Relaxed structures: WMo

Biaxial strain was applied to WMo in the (100) plane. Positive strain is tensile. The atoms and the rest of the lattice relaxed, so that the only stress is the imposed one.

WMo (Cmme), +1% biaxial strain in the (100) plane, relaxed in r2SCAN (VASP):
{"group": "Cmme", "cell": {"a": 3.136, "b": 4.525, "c": 9.038}, "sites": [["Mo", "4g", 0, 0.25, 0.3753], ["W", "4g", 0, 0.25, 0.8747]]}

WMo (Cmme), +1% biaxial strain in the (100) plane, relaxed in PBEsol (VASP):
{"group": "Cmme", "cell": {"a": 3.116, "b": 4.492, "c": 8.989}, "sites": [["Mo", "4g", 0, 0.25, 0.3757], ["W", "4g", 0, 0.25, 0.8743]]}

WMo (Cmme), +2% biaxial strain in the (100) plane, relaxed in r2SCAN (VASP):
{"group": "Cmme", "cell": {"a": 3.116, "b": 4.57, "c": 9.128}, "sites": [["Mo", "4g", 0, 0.25, 0.3752], ["W", "4g", 0, 0.25, 0.8748]]}

WMo (Cmme), +2% biaxial strain in the (100) plane, relaxed in PBEsol (VASP):
{"group": "Cmme", "cell": {"a": 3.096, "b": 4.537, "c": 9.078}, "sites": [["Mo", "4g", 0, 0.25, 0.3756], ["W", "4g", 0, 0.25, 0.8744]]}

WMo (Cmme), +3% biaxial strain in the (100) plane, relaxed in r2SCAN (VASP):
{"group": "Cmme", "cell": {"a": 3.098, "b": 4.614, "c": 9.217}, "sites": [["Mo", "4g", 0, 0.25, 0.375], ["W", "4g", 0, 0.25, 0.8749]]}

WMo (Cmme), +3% biaxial strain in the (100) plane, relaxed in PBEsol (VASP):
{"group": "Cmme", "cell": {"a": 3.077, "b": 4.581, "c": 9.167}, "sites": [["Mo", "4g", 0, 0.25, 0.3755], ["W", "4g", 0, 0.25, 0.8744]]}

WMo (Cmme), +3% biaxial strain in the (100) plane, other dimensions held, relaxed in r2SCAN (VASP):
{"group": "Cmme", "cell": {"a": 3.16, "b": 4.614, "c": 9.217}, "sites": [["Mo", "4g", 0, 0.25, 0.3749], ["W", "4g", 0, 0.25, 0.875]]}

WMo (Cmme), +3% biaxial strain in the (100) plane, other dimensions held, relaxed in PBEsol (VASP):
{"group": "Cmme", "cell": {"a": 3.141, "b": 4.581, "c": 9.167}, "sites": [["Mo", "4g", 0, 0.25, 0.3752], ["W", "4g", 0, 0.25, 0.8747]]}
